Computed properties of Mg4HfTiSe8 (P2221)

Mg4HfTiSe8 was modelled from Mg4HfTiO8 (P2221; itself made from Mg2TiO4 by substitution) by replacing O by Se.

VASP relaxed the cell in r2SCAN, with PBE PAW potentials (Mg, Ti_sv, Se, Hf_pv), a 520 eV cutoff, Gaussian smearing of 0.02 eV. That geometry also served for the hybrid HSE06 (VASP) and local-orbital PBEsol+U (SIESTA; U = 2.5 eV on Ti 3d). A copy was also relaxed with PBEsol (VASP).

Computing times, on virtual CPUs of a shared Intel Xeon server
Method | k-points | One run
r2SCAN (VASP) | 3×3×2 | not given
PBEsol (VASP) | 3×3×2 | not given
PBEsol+U (SIESTA) | 3×3×2 | 2.7 min on 6 CPUs
MS2 (VASP) | 3×3×2 | not given
HSE06 (VASP) | 2×2×1 | not given
One run is the wall time to compute the 28-atom cell from scratch, at fixed geometry with those k-points, plus any analysis of its bands, orbitals and charges, which differs between methods.

Property | r2SCAN | HSE06 | PBEsol | PBEsol+U
Band gap (eV) | 0.99 | 1.57 | 0.61 | 0.89
Formation energy (eV/atom) | −1.401 | n/a | −1.165 | n/a
Volume per atom (Å³) | 24.11 | n/a | 23.80 | n/a
Harmonic-mean electron mass (m_e) | n/a | n/a | 0.938 | 0.857
Harmonic-mean hole mass (m_e) | 0.60 | n/a | 0.49 | 0.54

In r2SCAN the gap is direct; the valence edge is mainly Se p; the conduction edge is mainly Ti d.

At 0 K, the machine-learned potential MACE-MPA-0+D3(BJ) finds no imaginary vibration at the zone centre.

The crystal is orthorhombic, P2221 (No. 17), with a = 7.850 Å, b = 7.850 Å, c = 10.957 Å. Its sites are Se 4e (0.252, 0.021, 0.2483), 4e (0.482, 0.264, 0.0077), 4e (0.024, 0.260, 0.0018), 4e (0.256, 0.489, 0.2353); Mg 2a (0.254, 0, 0), 2c (0, 0.253, 1/4), 4e (0.250, 0.251, 0.6247); Ti 2b (0.234, 1/2, 0); Hf 2d (1/2, 0.244, 1/4). Hf has 6 Se at 2.62 to 2.72 Å; Ti has 6 Se at 2.50 to 2.68 Å.